Relaxed structures from a DFT study of B on Ta's site in Ta3N5 (Cmcm)

They can include metastable forms and reference structures, such as a clean host or a free molecule. Learned potentials proposed many of the starting structures, and made any amorphous part.

A periodic cell (BN50Ta29, charge -2), relaxed in r2SCAN:
80
Lattice="0 -10.2616 0 0 0 10.2984 -9.6807 -5.1308 0" pbc="T T T"
N -9.676 -12.154 0.586
Ta -3.875 -11.657 0.598
Ta -1.874 -6.523 0.594
Ta -0.023 -1.334 0.632
N -5.776 -12.256 0.704
Ta -7.783 -11.665 0.718
Ta -5.8 -6.496 0.653
N -1.936 -2.009 0.744
N -3.841 -7.114 0.817
N -7.755 -7.035 0.783
N -7.765 -9.751 1.224
N -3.907 -9.815 1.22
N -1.91 -4.67 1.229
N -5.811 -4.639 1.231
N -0.301 -9.73 1.31
Ta -5.809 -13.33 2.574
N -7.608 -12.488 2.574
B -0.787 -9.112 2.575
Ta -3.797 -8.294 2.571
Ta -7.746 -8.211 2.573
N -1.791 -7.994 2.574
N -5.814 -7.571 2.573
Ta -1.939 -3.133 2.573
N -3.855 -2.421 2.572
N -0.021 -2.393 2.573
N -0.303 -9.73 3.84
N -3.909 -9.813 3.93
N -7.764 -9.75 3.925
N -1.908 -4.669 3.92
N -5.81 -4.639 3.919
N -3.841 -7.112 4.326
N -5.777 -12.256 4.441
Ta -7.785 -11.663 4.434
N -7.755 -7.034 4.362
N -1.938 -2.009 4.401
Ta -5.801 -6.495 4.499
Ta -0.024 -1.332 4.517
N -9.677 -12.156 4.559
Ta -3.878 -11.655 4.553
Ta -1.876 -6.523 4.553
Ta -0.019 -8.8 5.681
Ta -7.744 -8.921 5.758
Ta -3.895 -8.899 5.752
Ta -5.814 -3.753 5.764
Ta -1.913 -3.761 5.767
N -7.736 -13.419 5.895
N -9.666 -8.261 5.906
N -5.81 -8.278 5.886
N -1.966 -8.297 5.936
N -3.848 -3.183 5.938
N -9.62 -5.566 6.321
N -7.697 -10.727 6.387
N -3.862 -10.746 6.382
N -5.78 -5.617 6.362
N -1.956 -5.623 6.369
N -5.801 -12.957 7.725
Ta -3.841 -12.291 7.725
Ta -7.725 -12.248 7.724
N -3.895 -7.853 7.725
N -7.736 -7.787 7.724
N -0.002 -7.797 7.722
Ta -1.928 -7.168 7.725
Ta -9.627 -7.073 7.723
Ta -5.797 -7.129 7.726
N -1.897 -2.674 7.724
N -7.694 -10.727 9.058
N -3.858 -10.746 9.063
N -9.613 -5.566 9.123
N -5.779 -5.618 9.084
N -1.955 -5.623 9.076
N -9.668 -8.262 9.54
N -1.965 -8.299 9.513
N -3.849 -3.185 9.51
N -7.738 -13.42 9.554
N -5.811 -8.281 9.563
Ta -7.746 -8.92 9.688
Ta -3.897 -8.898 9.691
Ta -5.817 -3.753 9.681
Ta -1.917 -3.761 9.678
Ta -0.02 -8.803 9.767

A periodic cell (BN50Ta29), relaxed in r2SCAN:
80
Lattice="0 -10.2616 0 0 0 10.2984 -9.6807 -5.1308 0" pbc="T T T"
Ta -3.894 -11.629 0.632
Ta -5.811 -6.517 0.612
Ta -0.005 -1.447 0.625
Ta -7.807 -11.671 0.67
N -3.921 -7.135 0.693
N -0.019 -7.06 0.653
Ta -1.915 -6.547 0.701
N -5.833 -12.247 0.796
N -7.742 -7.15 0.758
N -1.962 -1.97 0.776
N -7.772 -9.793 1.233
N -3.892 -9.781 1.236
N -5.8 -4.668 1.238
N -1.912 -4.642 1.205
N -9.594 -14.97 1.392
Ta -1.979 -3.135 2.549
N -7.808 -12.736 2.607
Ta -7.742 -8.26 2.559
Ta -3.894 -8.213 2.566
N -5.817 -7.535 2.587
N -2.111 -7.336 2.558
Ta -5.835 -3.14 2.579
N -3.898 -2.471 2.583
N -0.003 -2.441 2.563
N -9.631 -14.643 2.745
B -9.056 -13.387 3.11
N -7.76 -9.79 3.934
N -3.878 -9.76 3.931
N -1.895 -4.675 3.915
N -5.818 -4.646 3.948
N -9.604 -12.603 4.291
N -1.955 -1.931 4.335
N -5.819 -12.205 4.388
N -7.743 -7.091 4.364
Ta -1.916 -6.606 4.401
Ta -3.864 -11.604 4.526
N -3.881 -7.098 4.453
Ta -5.808 -6.507 4.544
Ta -0.011 -1.503 4.537
Ta -7.705 -11.639 4.561
Ta -1.959 -3.829 5.743
Ta -7.749 -8.894 5.775
Ta -3.875 -8.876 5.78
Ta -5.798 -3.773 5.787
N -0.017 -3.06 5.808
N -5.832 -8.301 5.919
N -1.943 -8.27 5.902
N -3.86 -3.178 5.907
Ta -9.678 -13.862 6.017
N -7.706 -13.416 5.963
N -0.004 -0.391 6.184
N -7.812 -10.736 6.385
N -3.863 -10.743 6.371
N -5.815 -5.613 6.388
N -1.857 -5.625 6.362
N -5.784 -12.931 7.745
Ta -3.835 -12.261 7.732
N -7.793 -7.797 7.693
N -3.89 -7.814 7.72
Ta -5.838 -7.144 7.737
N -1.91 -2.657 7.7
Ta -7.678 -12.266 7.792
N -0.006 -7.807 7.756
Ta -1.985 -7.103 7.764
Ta -0.016 -1.919 7.77
N -7.717 -10.754 9.095
N -3.876 -10.755 9.086
N -5.849 -5.612 9.075
N -2.029 -5.604 9.057
N -0.023 -0.448 9.117
N -7.743 -13.436 9.546
N -5.838 -8.314 9.499
N -1.946 -8.307 9.549
N -3.874 -3.171 9.537
N -0.011 -3.133 9.507
Ta -7.75 -8.909 9.693
Ta -3.875 -8.889 9.696
Ta -5.81 -3.768 9.711
Ta -1.965 -3.788 9.677
Ta -0.004 -8.857 9.925

A periodic cell (BN50Ta29, charge +2), relaxed in r2SCAN:
80
Lattice="0 -10.2616 0 0 0 10.2984 -9.6807 -5.1308 0" pbc="T T T"
Ta -9.679 -6.792 0.474
Ta -3.907 -11.671 0.636
Ta -5.824 -6.519 0.607
Ta -2.039 -6.478 0.562
Ta -7.793 -11.738 0.715
N -5.867 -12.233 0.829
N -7.73 -7.136 0.768
N -3.899 -7.097 0.753
N -1.962 -1.96 0.751
N -0.112 -7.3 0.922
N -7.747 -9.828 1.231
N -3.873 -9.801 1.193
N -5.814 -4.678 1.216
N -2.009 -4.631 1.179
N -0.566 -8.201 1.945
N -1.824 -7.662 2.401
Ta -3.838 -8.306 2.53
N -7.836 -12.912 2.612
Ta -7.722 -8.281 2.59
N -5.791 -7.619 2.576
N -9.672 -7.531 2.551
Ta -5.873 -3.171 2.605
Ta -1.964 -3.113 2.581
N -3.88 -2.44 2.574
B -9.218 -13.458 3.134
N -9.389 -14.841 3.829
N -7.755 -9.8 3.938
N -3.857 -9.799 3.904
N -5.778 -4.677 3.933
N -1.887 -4.655 3.89
N -9.633 -12.38 4.252
N -3.789 -7.1 4.287
N -5.821 -12.242 4.372
N -7.72 -7.118 4.38
Ta -9.62 -6.413 4.395
N -1.909 -1.947 4.364
Ta -3.859 -11.651 4.499
Ta -5.761 -6.539 4.495
Ta -1.859 -6.54 4.467
Ta -7.728 -11.643 4.554
Ta -9.651 -14.008 5.738
Ta -3.848 -8.91 5.728
Ta -1.915 -3.762 5.713
Ta -7.733 -8.886 5.766
Ta -5.793 -3.785 5.764
N -7.73 -13.423 5.947
N -9.669 -8.271 5.912
N -5.783 -8.299 5.877
N -1.908 -8.287 5.879
N -3.858 -3.172 5.896
N -1.846 -5.632 6.301
N -0.039 -0.472 6.324
N -7.737 -10.752 6.386
N -3.854 -10.743 6.356
N -5.786 -5.633 6.356
Ta -9.674 -7.113 7.606
N -5.805 -12.951 7.734
Ta -7.683 -12.271 7.73
Ta -3.854 -12.263 7.695
N -0.002 -7.903 7.731
N -7.758 -7.817 7.712
N -3.875 -7.808 7.69
Ta -5.817 -7.145 7.695
Ta -1.987 -7.13 7.667
N -1.922 -2.668 7.724
N -1.913 -5.597 9.012
N -7.891 -10.807 9.126
N -3.898 -10.767 9.063
N -5.837 -5.628 9.064
N -0.004 -0.412 9.277
Ta -0.05 -8.755 9.518
N -5.815 -8.336 9.511
N -1.981 -8.261 9.507
N -3.908 -3.164 9.541
N 0 -3.155 9.547
N -7.764 -13.425 9.585
Ta -2.014 -3.768 9.649
Ta -7.707 -8.978 9.702
Ta -3.891 -8.932 9.65
Ta -5.838 -3.791 9.692

A periodic cell (BN50Ta29, charge +4), relaxed in r2SCAN:
80
Lattice="0 -10.2616 0 0 0 10.2984 -9.6807 -5.1308 0" pbc="T T T"
Ta -1.902 -6.411 0.438
Ta -9.657 -6.712 0.498
Ta -3.955 -11.682 0.63
N -0.091 -7.198 0.644
Ta -5.772 -6.491 0.602
Ta -7.872 -11.682 0.696
N -1.977 -1.951 0.743
N -5.899 -12.257 0.824
N -7.703 -7.041 0.794
N -3.745 -7.108 0.936
N -7.87 -9.784 1.236
N -4.05 -9.819 1.186
N -5.768 -4.667 1.237
N -1.877 -4.625 1.189
N -0.975 -9.881 1.724
N -1.775 -9.205 2.111
Ta -4.108 -8.312 2.548
Ta -7.821 -8.266 2.589
N -5.874 -7.68 2.591
Ta -5.846 -3.155 2.596
Ta -1.954 -3.094 2.579
N -3.877 -2.434 2.581
N -0.012 -2.322 2.571
N -7.841 -12.884 2.667
B -8.977 -13.438 3.415
N -9.288 -14.782 3.904
N -3.841 -9.775 3.936
N -1.84 -4.607 3.914
N -7.797 -9.743 3.953
N -5.778 -4.635 3.953
N -0.013 -7.226 4.195
N -3.72 -7.044 4.17
N -5.823 -12.183 4.367
N -7.698 -7.049 4.378
N -1.898 -1.911 4.374
Ta -3.855 -11.627 4.504
Ta -5.752 -6.48 4.548
Ta -9.589 -6.378 4.473
Ta -7.697 -11.568 4.573
Ta -1.864 -6.422 4.622
Ta -1.895 -3.637 5.727
Ta -9.658 -13.946 5.833
Ta -3.852 -8.908 5.754
Ta -7.721 -8.819 5.782
Ta -5.791 -3.727 5.774
N -7.722 -13.349 5.948
N -9.645 -8.154 5.905
N -5.771 -8.245 5.868
N -1.922 -8.244 5.918
N -3.848 -3.116 5.89
N -1.895 -5.549 6.344
N -7.726 -10.68 6.39
N -3.868 -10.716 6.374
N -5.759 -5.588 6.369
N -0.044 -0.401 6.371
N -9.669 -12.881 7.705
N -5.776 -12.93 7.731
Ta -7.635 -12.202 7.733
Ta -3.85 -12.239 7.705
N -7.746 -7.782 7.739
N -3.906 -7.795 7.692
Ta -5.801 -7.099 7.72
Ta -2.044 -7.11 7.683
Ta -9.65 -7.042 7.677
N -1.893 -2.654 7.734
N -1.995 -5.542 8.999
N -3.873 -10.751 9.062
N -7.718 -10.746 9.129
N -5.769 -5.606 9.091
N -9.669 -5.489 9.275
Ta -0.016 -8.665 9.449
N -1.999 -8.269 9.438
N -7.736 -13.407 9.527
N -3.897 -3.137 9.54
N -5.792 -8.27 9.556
N -9.658 -8.216 9.57
Ta -7.69 -8.918 9.698
Ta -3.893 -8.938 9.666
Ta -5.829 -3.748 9.711
Ta -1.993 -3.676 9.667

A periodic cell (BN50Ta29, charge -1, atomic moments summing to 0.8 μB), relaxed in r2SCAN:
80
Lattice="0 -10.2616 0 0 0 10.2984 -9.6807 -5.1308 0" pbc="T T T"
Ta -0.014 -1.401 0.534
Ta -3.895 -11.63 0.629
Ta -5.818 -6.52 0.607
Ta -7.816 -11.676 0.675
N -7.746 -7.146 0.744
N -3.924 -7.137 0.697
N -0.02 -7.047 0.666
Ta -1.911 -6.55 0.709
N -5.832 -12.247 0.802
N -1.961 -1.969 0.752
N -7.788 -9.79 1.24
N -3.894 -9.782 1.239
N -5.796 -4.67 1.24
N -1.913 -4.64 1.207
N -9.578 -15.021 1.455
Ta -1.953 -3.121 2.538
N -7.804 -12.748 2.617
Ta -7.77 -8.242 2.556
Ta -3.901 -8.208 2.566
N -5.823 -7.528 2.587
N -2.112 -7.342 2.563
Ta -5.83 -3.137 2.58
N -3.89 -2.459 2.581
N -0.008 -2.425 2.565
N -9.595 -14.676 2.806
B -9.051 -13.394 3.138
N -7.761 -9.783 3.933
N -3.881 -9.757 3.93
N -1.896 -4.671 3.912
N -5.816 -4.644 3.947
N -9.601 -12.581 4.29
N -1.953 -1.924 4.339
N -5.819 -12.201 4.387
N -7.745 -7.082 4.368
Ta -1.914 -6.601 4.406
Ta -3.859 -11.605 4.522
N -3.881 -7.094 4.452
Ta -5.813 -6.507 4.542
Ta -0.011 -1.451 4.503
Ta -7.706 -11.626 4.567
Ta -1.949 -3.825 5.743
Ta -7.764 -8.889 5.784
Ta -3.875 -8.874 5.779
Ta -5.8 -3.771 5.788
N -0.019 -3.066 5.783
N -5.829 -8.3 5.913
N -1.943 -8.268 5.899
N -3.863 -3.176 5.902
Ta -9.678 -13.87 6.02
N -7.707 -13.413 5.963
N -0.008 -0.388 6.202
N -7.82 -10.734 6.393
N -3.865 -10.741 6.37
N -5.811 -5.612 6.388
N -1.849 -5.625 6.366
N -5.79 -12.944 7.747
Ta -3.84 -12.265 7.729
N -7.781 -7.795 7.681
N -3.884 -7.823 7.725
Ta -5.835 -7.15 7.735
N -1.925 -2.663 7.696
Ta -0.011 -1.929 7.731
Ta -7.69 -12.272 7.809
N -0.006 -7.809 7.759
Ta -1.971 -7.107 7.774
N -9.678 -5.555 9.042
N -7.696 -10.762 9.103
N -3.89 -10.753 9.083
N -5.843 -5.611 9.072
N -2.041 -5.614 9.061
N -5.838 -8.313 9.497
N -3.878 -3.169 9.535
N -0.01 -3.199 9.477
N -7.748 -13.44 9.566
N -1.942 -8.319 9.569
Ta -7.767 -8.909 9.71
Ta -3.879 -8.888 9.695
Ta -5.81 -3.768 9.713
Ta -1.956 -3.789 9.674
Ta -0.01 -8.898 9.962

A periodic cell (BN50Ta29, charge +1, atomic moments summing to 0.7 μB), relaxed in r2SCAN:
80
Lattice="0 -10.2616 0 0 0 10.2984 -9.6807 -5.1308 0" pbc="T T T"
Ta -3.893 -11.629 0.633
Ta -5.806 -6.516 0.618
Ta -0.011 -1.48 0.622
Ta -7.797 -11.66 0.659
N -3.914 -7.132 0.699
N -0.011 -7.086 0.666
Ta -1.915 -6.547 0.711
N -5.83 -12.24 0.795
N -7.747 -7.14 0.768
N -1.955 -1.969 0.781
N -7.775 -9.79 1.237
N -3.888 -9.781 1.235
N -5.798 -4.664 1.239
N -1.903 -4.646 1.21
N -9.613 -14.952 1.388
N -7.78 -12.725 2.614
Ta -7.737 -8.26 2.569
Ta -3.896 -8.219 2.566
N -5.817 -7.534 2.587
N -2.098 -7.367 2.56
Ta -5.816 -3.139 2.579
Ta -1.975 -3.14 2.561
N -3.89 -2.465 2.583
N -0.002 -2.439 2.582
N -9.563 -14.598 2.661
B -9.052 -13.286 3.071
N -7.755 -9.792 3.946
N -3.871 -9.763 3.934
N -1.915 -4.678 3.921
N -5.818 -4.644 3.948
N -9.604 -12.591 4.275
N -5.81 -12.21 4.397
N -7.736 -7.095 4.377
N -3.881 -7.099 4.449
Ta -1.929 -6.608 4.399
N -1.954 -1.944 4.352
Ta -3.863 -11.605 4.53
Ta -5.804 -6.503 4.545
Ta -7.691 -11.637 4.573
Ta -0.009 -1.577 4.595
Ta -7.724 -8.9 5.787
Ta -3.871 -8.88 5.781
Ta -5.796 -3.773 5.789
Ta -1.973 -3.837 5.751
N -0.012 -3.095 5.839
N -5.823 -8.301 5.927
N -1.936 -8.27 5.894
N -3.86 -3.185 5.919
N -7.714 -13.416 5.962
Ta 0.001 -8.741 6.019
N -0.003 -0.399 6.195
N -7.78 -10.74 6.396
N -3.857 -10.743 6.374
N -5.815 -5.614 6.389
N -1.849 -5.634 6.363
N -5.778 -12.93 7.743
Ta -3.829 -12.257 7.737
N -7.794 -7.795 7.706
N -3.888 -7.809 7.722
Ta -5.833 -7.138 7.742
N -1.901 -2.654 7.71
Ta -7.66 -12.266 7.786
N -0.007 -7.826 7.768
Ta -1.995 -7.093 7.755
Ta -0.011 -1.91 7.789
N -7.716 -10.753 9.098
N -3.876 -10.752 9.089
N -5.841 -5.61 9.081
N -2.025 -5.609 9.064
N -0.015 -0.45 9.149
N -7.74 -13.435 9.541
N -5.836 -8.31 9.507
N -1.945 -8.308 9.547
N -3.871 -3.17 9.54
N -0.009 -3.134 9.528
Ta -7.745 -8.908 9.694
Ta -3.881 -8.888 9.697
Ta -5.805 -3.767 9.711
Ta -1.967 -3.795 9.677
Ta -0.014 -8.805 9.845

A periodic cell (BN50Ta29, charge +3, atomic moments summing to 0.7 μB), relaxed in r2SCAN:
80
Lattice="0 -10.2616 0 0 0 10.2984 -9.6807 -5.1308 0" pbc="T T T"
Ta -9.666 -6.828 0.469
Ta -2.067 -6.471 0.513
Ta -3.892 -11.667 0.643
Ta -5.828 -6.518 0.592
Ta -7.765 -11.748 0.73
N -1.956 -1.971 0.749
N -5.864 -12.233 0.827
N -7.721 -7.145 0.774
N -3.897 -7.1 0.761
N -0.136 -7.381 0.898
N -7.767 -9.844 1.237
N -3.853 -9.797 1.195
N -5.815 -4.682 1.217
N -1.954 -4.653 1.177
N -0.572 -7.984 2.072
N -1.808 -7.582 2.44
Ta -3.9 -8.294 2.549
N -9.67 -7.542 2.542
N -7.827 -12.888 2.631
Ta -7.735 -8.298 2.595
N -5.792 -7.659 2.579
Ta -5.851 -3.182 2.615
Ta -1.959 -3.125 2.583
N -3.877 -2.454 2.57
B -9.186 -13.431 3.191
N -9.39 -14.828 3.812
N -7.752 -9.803 3.944
N -3.865 -9.796 3.902
N -5.779 -4.681 3.937
N -1.89 -4.66 3.894
N -9.617 -12.363 4.312
N -3.793 -7.096 4.287
N -5.803 -12.25 4.377
N -7.721 -7.116 4.37
Ta -9.616 -6.403 4.39
N -1.901 -1.947 4.354
Ta -3.849 -11.65 4.502
Ta -5.768 -6.535 4.517
Ta -1.865 -6.529 4.499
Ta -7.703 -11.641 4.567
Ta -9.643 -14.001 5.745
Ta -3.851 -8.916 5.73
Ta -1.911 -3.756 5.715
Ta -7.727 -8.886 5.766
Ta -5.781 -3.784 5.77
N -7.714 -13.43 5.95
N -9.665 -8.268 5.902
N -5.784 -8.299 5.881
N -1.912 -8.295 5.883
N -3.848 -3.167 5.897
N -1.853 -5.626 6.309
N -0.028 -0.475 6.316
N -7.706 -10.746 6.396
N -3.845 -10.747 6.356
N -5.779 -5.637 6.36
Ta -9.668 -7.122 7.592
N -9.672 -13.015 7.697
N -5.792 -12.957 7.738
Ta -7.661 -12.262 7.722
Ta -3.848 -12.265 7.696
N -7.758 -7.827 7.717
N -3.882 -7.818 7.691
Ta -5.819 -7.153 7.699
Ta -2.006 -7.139 7.656
N -1.914 -2.682 7.73
N -1.987 -5.6 8.994
N -7.877 -10.824 9.137
N -3.893 -10.774 9.066
N -5.835 -5.633 9.065
N -0.004 -0.425 9.279
Ta -0.029 -8.782 9.44
N -9.674 -8.308 9.544
N -5.812 -8.343 9.515
N -1.967 -8.276 9.493
N -7.766 -13.435 9.584
Ta -3.886 -8.944 9.648
Ta -2.021 -3.764 9.642
N -3.905 -3.164 9.551
Ta -7.7 -8.995 9.698
Ta -5.835 -3.794 9.694

A periodic cell (BN50Ta29, charge -2), relaxed in r2SCAN:
80
Lattice="0 -10.2616 0 0 0 10.2984 -9.6807 -5.1308 0" pbc="T T T"
Ta -7.749 -11.649 0.617
Ta -3.883 -11.632 0.602
Ta -5.829 -6.505 0.617
Ta -1.95 -6.489 0.617
Ta -0.025 -1.352 0.616
N -5.811 -12.239 0.756
N -7.776 -7.095 0.76
N -3.895 -7.092 0.761
N -0.014 -7.094 0.79
N -1.954 -1.964 0.763
N -7.764 -9.788 1.22
N -3.904 -9.789 1.224
N -5.808 -4.65 1.213
N -1.928 -4.633 1.227
N -0.045 -9.791 1.295
N -5.832 -7.571 2.544
N -7.732 -12.71 2.558
Ta -7.76 -8.255 2.562
Ta -3.893 -8.254 2.57
N -1.961 -7.622 2.577
Ta -5.828 -3.129 2.592
Ta -1.976 -3.126 2.595
N -3.89 -2.431 2.581
N -0.016 -2.421 2.588
Ta -0.015 -8.258 2.653
N -7.717 -9.794 3.917
N -3.915 -9.779 3.922
N -5.838 -4.666 3.916
N -2.011 -4.623 3.948
N -9.411 -14.804 4.154
N -0.016 -6.91 4.219
N -5.835 -12.27 4.419
N -7.734 -7.15 4.36
N -3.901 -7.097 4.353
N -1.944 -1.888 4.376
Ta -7.804 -11.642 4.51
Ta -3.897 -11.615 4.544
Ta -9.667 -6.504 4.493
Ta -5.809 -6.515 4.527
Ta -1.901 -6.559 4.596
B -8.898 -14.637 5.545
Ta -7.746 -8.901 5.764
Ta -3.844 -8.847 5.772
Ta -5.859 -3.77 5.785
Ta -1.946 -3.751 5.752
N -7.878 -13.6 5.904
N -5.824 -8.299 5.906
N -9.68 -8.207 5.857
N -2 -8.173 5.915
N -3.877 -3.171 5.914
N -9.31 -5.543 6.333
N -7.777 -10.786 6.358
N -3.865 -10.732 6.373
N -5.807 -5.629 6.364
N -1.867 -5.564 6.411
N -5.842 -12.984 7.684
Ta -7.83 -12.314 7.712
Ta -3.865 -12.272 7.699
N -7.76 -7.857 7.713
Ta -5.814 -7.162 7.729
Ta -1.896 -7.18 7.666
Ta -9.634 -7.008 7.664
N -1.917 -2.6 7.708
N -3.917 -7.854 7.754
N -0.022 -7.689 7.935
N -7.764 -10.758 9.07
N -3.915 -10.739 9.068
N -5.827 -5.616 9.061
N -1.98 -5.606 9.092
N -0.033 -0.439 9.091
N -3.876 -3.156 9.51
N -0.012 -3.13 9.512
N -7.741 -13.434 9.569
N -5.851 -8.29 9.552
N -1.981 -8.299 9.565
Ta -7.793 -8.906 9.668
Ta -3.908 -8.885 9.673
Ta -0.045 -8.832 9.699
Ta -5.821 -3.76 9.664
Ta -1.934 -3.753 9.656

A periodic cell (BN50Ta29), relaxed in r2SCAN:
80
Lattice="0 -10.2616 0 0 0 10.2984 -9.6807 -5.1308 0" pbc="T T T"
Ta -7.713 -11.645 0.62
Ta -3.875 -11.63 0.621
Ta -5.803 -6.506 0.622
Ta -1.959 -6.506 0.602
N -5.808 -12.24 0.747
N -0.002 -7.121 0.729
Ta -0.015 -1.385 0.67
N -7.748 -7.079 0.767
N -3.871 -7.11 0.768
N -1.957 -1.977 0.773
N -7.689 -9.8 1.241
N -3.87 -9.784 1.234
N -1.998 -4.683 1.247
N -5.83 -4.647 1.217
N -0.035 -9.805 1.295
Ta -7.715 -8.236 2.545
Ta -0.007 -8.228 2.5
N -0.006 -2.467 2.518
N -7.743 -12.632 2.557
Ta -3.863 -8.238 2.582
N -5.786 -7.575 2.563
N -1.902 -7.564 2.606
Ta -5.829 -3.11 2.572
Ta -1.989 -3.147 2.579
N -3.902 -2.464 2.568
N -3.882 -9.757 3.926
N -7.797 -9.722 3.93
N -5.84 -4.63 3.921
N -1.875 -4.663 3.951
N -9.412 -14.725 4.135
N -7.734 -7.061 4.301
Ta -9.652 -6.356 4.253
N -1.941 -1.913 4.294
N -5.806 -12.21 4.399
N -3.858 -7.067 4.378
N -9.597 -12.337 4.475
Ta -3.848 -11.588 4.53
Ta -7.676 -11.536 4.526
Ta -5.802 -6.477 4.523
Ta -1.891 -6.574 4.612
B -9.024 -13.628 4.991
Ta -1.958 -3.743 5.733
N -7.847 -13.45 5.834
Ta -3.841 -8.855 5.798
Ta -7.724 -8.814 5.776
Ta -5.841 -3.765 5.776
N -5.841 -8.26 5.892
N -2.005 -8.21 5.939
N -3.855 -3.188 5.886
N -0.008 -2.865 5.885
N -0.012 -1.347 6.158
N -3.848 -10.75 6.372
N -7.759 -10.692 6.367
N -5.809 -5.61 6.372
N -1.828 -5.568 6.408
N -5.837 -12.981 7.661
Ta -7.805 -12.271 7.696
Ta -3.875 -12.288 7.719
N -3.925 -7.851 7.75
Ta -1.901 -7.186 7.66
N -7.757 -7.902 7.776
Ta -5.814 -7.156 7.75
N -1.954 -2.747 7.777
N 0 -7.691 7.907
Ta -0.021 -2.072 7.973
N -7.729 -10.756 9.061
N -3.892 -10.758 9.072
N -5.817 -5.625 9.07
N -2.005 -5.632 9.088
N -0.002 -0.478 9.068
N -7.734 -13.427 9.54
N -1.961 -8.329 9.536
N -3.908 -3.16 9.536
Ta -0.022 -8.821 9.623
N -5.816 -8.288 9.575
Ta -7.726 -8.936 9.689
Ta -3.884 -8.902 9.677
Ta -5.832 -3.769 9.672
Ta -2.004 -3.805 9.688
N -0.016 -3.243 9.661

A periodic cell (BN50Ta29, charge +2), relaxed in r2SCAN:
80
Lattice="0 -10.2616 0 0 0 10.2984 -9.6807 -5.1308 0" pbc="T T T"
Ta -7.718 -11.655 0.612
Ta -3.872 -11.651 0.616
Ta -9.658 -6.499 0.632
Ta -5.78 -6.52 0.621
N -9.666 -12.268 0.749
Ta -1.935 -6.549 0.673
N -5.798 -12.264 0.77
N -7.733 -7.114 0.77
N -3.859 -7.133 0.799
N -1.92 -2.002 0.774
N -7.692 -9.799 1.236
N -3.843 -9.809 1.236
N -0.005 -9.807 1.224
N -5.841 -4.674 1.228
N -1.984 -4.678 1.254
Ta -9.642 -13.424 2.543
N -7.75 -12.668 2.576
Ta -7.672 -8.269 2.57
Ta -3.836 -8.285 2.608
N -5.764 -7.624 2.603
N -1.885 -7.579 2.593
N -9.665 -7.5 2.584
Ta -5.837 -3.146 2.584
Ta -1.976 -3.141 2.586
N -3.884 -2.496 2.599
N -7.829 -9.766 3.936
N -3.842 -9.815 3.948
N -5.796 -4.677 3.925
N -1.756 -4.654 3.94
N -9.353 -14.866 4.054
Ta -9.638 -6.522 4.326
N -5.839 -12.259 4.418
N -7.706 -7.099 4.377
N -1.935 -1.957 4.372
N -9.653 -12.421 4.498
Ta -3.885 -11.679 4.525
Ta -7.749 -11.608 4.538
N -3.793 -7.148 4.455
Ta -5.755 -6.506 4.545
Ta -1.863 -6.498 4.535
B -9.213 -13.795 5.175
Ta -3.949 -8.971 5.803
Ta -7.781 -8.839 5.785
Ta -5.897 -3.78 5.782
Ta -1.931 -3.714 5.784
N -7.874 -13.516 5.874
N -0.774 -9.288 5.909
N -1.826 -8.6 5.913
N -5.841 -8.341 5.921
N -9.673 -7.952 5.918
N -3.856 -3.206 5.889
N -3.956 -10.805 6.388
N -7.805 -10.726 6.37
N -5.805 -5.648 6.372
N -1.92 -5.62 6.362
N -5.838 -13.02 7.672
Ta -7.807 -12.29 7.687
N -3.823 -7.851 7.659
Ta -5.768 -7.169 7.736
N -1.948 -2.744 7.746
Ta -3.903 -2.077 7.714
N -7.73 -7.849 7.761
Ta -1.888 -7.052 7.793
N -0.02 -7.652 7.907
Ta 0.001 -2.13 7.933
N -9.677 -5.626 8.991
N -7.698 -10.759 9.075
N -3.85 -10.789 9.082
N -5.776 -5.649 9.083
N -1.949 -5.62 9.111
N -7.733 -13.437 9.536
N -5.764 -8.316 9.54
N -3.896 -3.194 9.546
Ta -0.003 -8.838 9.621
N -9.675 -8.353 9.555
N -1.948 -8.302 9.575
Ta -7.671 -8.94 9.687
Ta -3.844 -8.937 9.691
Ta -5.834 -3.791 9.685
Ta -2.002 -3.78 9.737

A periodic cell (BN50Ta29, charge +4), relaxed in r2SCAN:
80
Lattice="0 -10.2616 0 0 0 10.2984 -9.6807 -5.1308 0" pbc="T T T"
Ta -7.731 -11.624 0.592
Ta -3.889 -11.627 0.599
Ta -9.633 -6.483 0.618
Ta -5.765 -6.485 0.608
Ta -1.948 -6.497 0.692
N -9.674 -12.247 0.758
N -5.813 -12.239 0.751
N -7.712 -7.092 0.76
N -3.854 -7.097 0.799
N -1.917 -1.966 0.756
N -7.674 -9.772 1.207
N -3.852 -9.784 1.227
N -0.009 -9.791 1.232
N -5.857 -4.643 1.207
N -2.015 -4.622 1.252
Ta -9.664 -13.42 2.5
Ta -7.649 -8.248 2.542
N -7.769 -12.662 2.578
Ta -3.819 -8.287 2.609
N -5.738 -7.606 2.609
N -9.654 -7.484 2.562
N -1.886 -7.538 2.575
Ta -5.839 -3.118 2.559
Ta -1.991 -3.081 2.564
N -3.892 -2.441 2.585
N -7.853 -9.745 3.911
N -5.74 -4.652 3.899
N -1.785 -4.605 3.904
N -3.78 -9.787 3.955
N -9.402 -14.871 4.162
Ta -9.607 -6.543 4.3
N -5.842 -12.232 4.401
N -7.682 -7.084 4.364
Ta -1.848 -6.41 4.447
N -1.935 -1.959 4.399
Ta -7.724 -11.576 4.504
Ta -3.888 -11.643 4.516
N -0.003 -7.327 4.534
N -3.739 -7.158 4.507
Ta -5.74 -6.469 4.504
B -9.015 -13.735 4.983
N -7.851 -13.498 5.829
Ta -4.079 -8.9 5.817
Ta -7.827 -8.845 5.759
Ta -5.85 -3.776 5.774
Ta -1.937 -3.694 5.797
N -5.872 -8.366 5.889
N -9.676 -7.977 5.896
N -3.861 -3.198 5.89
N -7.828 -10.718 6.345
N -1.887 -5.66 6.304
N -5.823 -5.645 6.343
N -4.027 -10.784 6.376
N -1.754 -9.613 6.42
N -0.945 -10.378 6.538
N -3.779 -7.819 7.568
N -5.863 -13.007 7.654
Ta -7.835 -12.267 7.666
Ta -3.929 -12.306 7.702
N -7.716 -7.799 7.731
Ta -5.774 -7.116 7.745
N -1.949 -2.69 7.718
N -0.065 -7.665 7.842
Ta -9.665 -7.218 7.914
Ta -1.889 -6.939 7.868
N -7.723 -10.739 9.047
N -9.649 -5.592 9.01
N -3.836 -10.755 9.067
N -5.753 -5.615 9.068
N -1.894 -5.546 9.139
N -7.758 -13.406 9.512
N -9.661 -8.306 9.532
N -5.747 -8.287 9.507
N -3.904 -3.157 9.531
Ta -0.012 -8.806 9.616
N -1.959 -8.251 9.575
Ta -7.661 -8.914 9.659
Ta -3.837 -8.916 9.704
Ta -5.849 -3.748 9.667
Ta -1.999 -3.693 9.75
